Relaxed structures: CsBeBrCl2

A uniaxial stress strained CsBeBrCl2 along [100]. Positive strain is tensile. Indices refer to the conventional cell of the ordered crystal (Cc). The atoms and the rest of the lattice relaxed, so that the only stress is the imposed one.

CsBeBrCl2 (Cc), relaxed in r2SCAN+D3(BJ):
{"group": "Cc", "cell": {"a": 7.324, "b": 13.484, "c": 5.953, "beta": 90.2}, "sites": [["Be", "4a", 0.4903, 0.0709, 0.0857], ["Br", "4a", 0.2454, 0.3593, 0.4948], ["Cl", "4a", 0.266, 0.1421, 0.9972], ["Cl", "4a", 0.4901, 0.0687, 0.4452], ["Cs", "4a", 0.0081, 0.1259, 0.4944]]}

CsBeBrCl2 (Cc), -2.4% uniaxial strain along [100], relaxed in r2SCAN:
{"group": "Cc", "cell": {"a": 7.246, "b": 14.12, "c": 6.037, "beta": 90.16}, "sites": [["Be", "4a", 0.4897, 0.0703, 0.0822], ["Br", "4a", 0.2475, 0.3622, 0.4986], ["Cl", "4a", 0.2663, 0.1418, 0.0001], ["Cl", "4a", 0.4874, 0.0623, 0.4386], ["Cs", "4a", 0.0091, 0.134, 0.4979]]}

CsBeBrCl2 (Cc), -2.4% uniaxial strain along [100], relaxed in PBEsol:
{"group": "Cc", "cell": {"a": 7.183, "b": 14.399, "c": 5.931, "beta": 90.21}, "sites": [["Be", "4a", 0.4876, 0.0697, 0.4173], ["Br", "4a", 0.2511, 0.3678, 0.9996], ["Cl", "4a", 0.2698, 0.1449, 0.5022], ["Cl", "4a", 0.4776, 0.0599, 0.0609], ["Cs", "4a", 0.0139, 0.1448, 0.0026]]}

CsBeBrCl2 (Cc), -1.2% uniaxial strain along [100], relaxed in r2SCAN:
{"group": "Cc", "cell": {"a": 7.335, "b": 14.13, "c": 6.005, "beta": 90.02}, "sites": [["Be", "4a", 0.4892, 0.0701, 0.0829], ["Br", "4a", 0.2461, 0.364, 0.4986], ["Cl", "4a", 0.2695, 0.1424, 0.9988], ["Cl", "4a", 0.4847, 0.0626, 0.4399], ["Cs", "4a", 0.0106, 0.1353, 0.4971]]}

CsBeBrCl2 (Cc), -1.2% uniaxial strain along [100], relaxed in PBEsol:
{"group": "Cc", "cell": {"a": 7.271, "b": 14.445, "c": 5.897, "beta": 90.36}, "sites": [["Be", "4a", 0.487, 0.0695, 0.4171], ["Br", "4a", 0.2495, 0.3696, 0.9992], ["Cl", "4a", 0.2733, 0.1457, 0.5035], ["Cl", "4a", 0.4741, 0.0598, 0.0597], ["Cs", "4a", 0.0161, 0.1464, 0.0031]]}

CsBeBrCl2 (Cc), +1.2% uniaxial strain along [100], relaxed in r2SCAN:
{"group": "Cc", "cell": {"a": 7.513, "b": 14.201, "c": 5.942, "beta": 90.27}, "sites": [["Be", "4a", 0.4879, 0.0697, 0.4163], ["Br", "4a", 0.2432, 0.3678, 0.0008], ["Cl", "4a", 0.2764, 0.1441, 0.5037], ["Cl", "4a", 0.4782, 0.0626, 0.058], ["Cs", "4a", 0.0143, 0.1386, 0.004]]}

CsBeBrCl2 (Cc), +1.2% uniaxial strain along [100], relaxed in PBEsol:
{"group": "Cc", "cell": {"a": 7.447, "b": 14.442, "c": 5.836, "beta": 90.54}, "sites": [["Be", "4a", 0.4864, 0.0695, 0.4164], ["Br", "4a", 0.2453, 0.3712, 0.9992], ["Cl", "4a", 0.2788, 0.1465, 0.5054], ["Cl", "4a", 0.4706, 0.0602, 0.0572], ["Cs", "4a", 0.0187, 0.1474, 0.0044]]}

CsBeBrCl2 (Cc), +2.4% uniaxial strain along [100], relaxed in r2SCAN:
{"group": "Cc", "cell": {"a": 7.602, "b": 14.244, "c": 5.911, "beta": 90.4}, "sites": [["Be", "4a", 0.4873, 0.0696, 0.4161], ["Br", "4a", 0.2415, 0.3694, 0.0003], ["Cl", "4a", 0.2796, 0.1449, 0.5048], ["Cl", "4a", 0.4753, 0.0623, 0.057], ["Cs", "4a", 0.0162, 0.14, 0.0044]]}

CsBeBrCl2 (Cc), +2.4% uniaxial strain along [100], relaxed in PBEsol:
{"group": "Cc", "cell": {"a": 7.536, "b": 14.467, "c": 5.806, "beta": 90.65}, "sites": [["Be", "4a", 0.486, 0.0695, 0.4163], ["Br", "4a", 0.2434, 0.3723, 0.9988], ["Cl", "4a", 0.2819, 0.1473, 0.5065], ["Cl", "4a", 0.4682, 0.0601, 0.0561], ["Cs", "4a", 0.0205, 0.1484, 0.005]]}

CsBeBrCl2 (Cc), +2.4% uniaxial strain along [100], relaxed in r2SCAN+D3(BJ):
{"group": "Cc", "cell": {"a": 7.5, "b": 13.493, "c": 5.899, "beta": 90.05}, "sites": [["Be", "4a", 0.4893, 0.0703, 0.4132], ["Br", "4a", 0.2426, 0.3628, 0.005], ["Cl", "4a", 0.2719, 0.1432, 0.505], ["Cl", "4a", 0.4853, 0.0693, 0.0525], ["Cs", "4a", 0.0109, 0.1283, 0.0069]]}

CsBeBrCl2 (Cc), +2.4% uniaxial strain along [100], other dimensions held, relaxed in r2SCAN:
{"group": "Cc", "cell": {"a": 7.602, "b": 14.157, "c": 5.973, "beta": 90.13}, "sites": [["Be", "4a", 0.4877, 0.0696, 0.4167], ["Br", "4a", 0.2416, 0.3687, 0.9992], ["Cl", "4a", 0.2787, 0.1446, 0.5037], ["Cl", "4a", 0.4768, 0.0627, 0.0596], ["Cs", "4a", 0.0152, 0.1387, 0.0034]]}

CsBeBrCl2 (Cc), +2.4% uniaxial strain along [100], other dimensions held, relaxed in PBEsol:
{"group": "Cc", "cell": {"a": 7.536, "b": 14.44, "c": 5.866, "beta": 90.47}, "sites": [["Be", "4a", 0.4863, 0.0694, 0.417], ["Br", "4a", 0.2435, 0.3719, 0.9975], ["Cl", "4a", 0.2812, 0.147, 0.5051], ["Cl", "4a", 0.4692, 0.0598, 0.0592], ["Cs", "4a", 0.0198, 0.1479, 0.0039]]}
